CsLiAg2Br4 (I222)

CsLiAg2Br4 was built from CsLiCu2Br4 (I222) by replacing Cu by Ag.

VASP relaxed the cell in HSE06, with PBE PAW potentials (Li_sv, Br, Ag, Cs_sv), a 520 eV cutoff, Gaussian smearing of 0.02 eV, 25% exact exchange screened at 0.2 1/Å, and energies, forces and stresses corrected to twice the k-points along each axis by r2SCAN's change. That geometry also served for r2SCAN+D3(BJ) (GPAW) and the hybrid DD-RSH-CAM (VASP). A copy was also relaxed with r2SCAN (VASP).

Computing times, on virtual CPUs of a shared Intel Xeon server
Method | k-points | One run
HSE06 (VASP) | 3×3×3 | not given
r2SCAN (VASP) | 5×5×5 | not given
r2SCAN+D3(BJ) (GPAW) | 5×5×5 | 13 min on 4 CPUs
DD-RSH-CAM (VASP) | 3×3×3 | not given
One run is the wall time to compute the 8-atom cell from scratch, at fixed geometry with those k-points, plus any analysis of its bands, orbitals and charges, which differs between methods. One run of DD-RSH-CAM (VASP) leaves out the run for its permittivity. Semilocal runs correct the energies, forces and stresses of HSE06 (VASP) for a coarse k-mesh, and a single run's time leaves them out.

The DD-RSH-CAM k-mesh misses a band edge, which was reached by a step of 0.20 eV along the r2SCAN bands. The formation energy's elemental references include the Br2 molecule. DD-RSH-CAM is a range-separated dielectric-dependent hybrid on PBE, with full exact exchange at short range and a share 1/ε∞ at long range. Its range is here the published mean, and isn't fitted. By the cell's electronic permittivity in PBEsol, 1/ε∞ is 30.3%. The HSE06 k-mesh is coarse, which can put its gap about 0.05 eV off.

Orthorhombic, I222 (No. 23), with a = 7.133 Å, b = 8.300 Å, c = 9.256 Å
Li 2c (0, 0, 1/2)
Ag 4j (0, 1/2, 0.166)
Br 8k (0.211, 0.173, 0.341)
Cs 2a (0, 0, 0)

Cs has 8 Br at 3.71 to 3.78 Å; Li has 4 Br at 2.55 Å.

Band gap (eV): HSE06 gives 3.41, r2SCAN gives 2.41, r2SCAN+D3(BJ) gives 2.62, DD-RSH-CAM gives 4.94
Formation energy (eV/atom): HSE06 gives −1.200, r2SCAN gives −1.260
Volume per atom (Å³): HSE06 gives 34.25, r2SCAN gives 32.36
Harmonic-mean electron mass (m_e): r2SCAN gives 0.506
Harmonic-mean hole mass (m_e): r2SCAN gives 0.82

In HSE06 the gap is indirect.

At 0 K, PBEsol in the program VASP finds almost no stiffness against one strain.